SnGe4CSi2 (P1)

SnGe4CSi2 was built from SnGe5Si2 (I-4; itself made from Ge by substitution) by replacing 20% of the Ge by C in an ordered pattern.

We optimised the atoms and lattice with plane-wave r2SCAN in VASP. We then ran the hybrid HSE06 (VASP) on the result. For comparison we relaxed it with PBEsol (GPAW).

Computing times, on virtual CPUs of a shared Intel Xeon server
Method | k-points | One run
r2SCAN (VASP) | 6×6×6 | not given
PBEsol (GPAW) | 6×6×6 | 2.6 min on 4 CPUs
revTPSS (VASP) | 6×6×6 | not given
HSE06 (VASP) | 4×4×4 | not given
RPA@r2SCAN (VASP) | n/a | not given
One run is the wall time to compute the 8-atom cell from scratch, at fixed geometry with those k-points, plus any analysis of its bands, orbitals and charges, which differs between methods. The RPA's time for a cell covers about twenty starts of its program, on the primitive cell and several k-meshes, which count as one run.

The formation energy's elemental references include diamond-cubic C. The hardness isn't simulated, but is estimated as 0.151 times the shear modulus, by Teter's empirical rule. In tests on known covalent crystals, that was typically within 20% of the measured hardness, and at times 50% off. It leaves out the hardening of real samples by alloying, dopants and other defects.

Triclinic, P1 (No. 1), with a = 5.446 Å, b = 5.448 Å, c = 6.547 Å, α = 66.2°, β = 65.7°, γ = 89.8°
Si (0.981, 0.979, 0.968), (0.200, 0.777, 0.528)
C (0.909, 0.893, 0.739)
Ge (0.356, 0.367, 0.743), (0.102, 0.645, 0.260), (0.779, 0.207, 0.518), (0.629, 0.091, 0.260)
Sn (0.544, 0.542, 0.984)

Property | r2SCAN | HSE06 | PBEsol
Band gap (eV) | 0.18 | 0.47 | 0.00
Formation energy (eV/atom) | 0.194 | n/a | 0.192
Volume per atom (Å³) | 19.86 | n/a | 19.85
Bulk modulus (GPa) | 90 | n/a | 88
Vickers hardness estimate (GPa) | 9.8 | n/a | 8.4

The machine-learned potential SevenNet-0 disagrees on the Vickers hardness estimate, giving 3.2 GPa.

At 0 K, PBEsol finds no imaginary vibration at the zone centre. In r2SCAN it is unstable against its elements. The RPA's numerical error is about 5 meV per atom in a crystal with a clear gap and 15 in one without, or at times three times that, so it doesn't resolve smaller differences. In RPA@r2SCAN (VASP), at the r2SCAN geometry, this crystal's formation energy from the elements is 0.177 eV/atom, and its energy of mixing from SnGe5Si2 and SnC5Si2 in the I-4 structure is 63.8 meV/atom.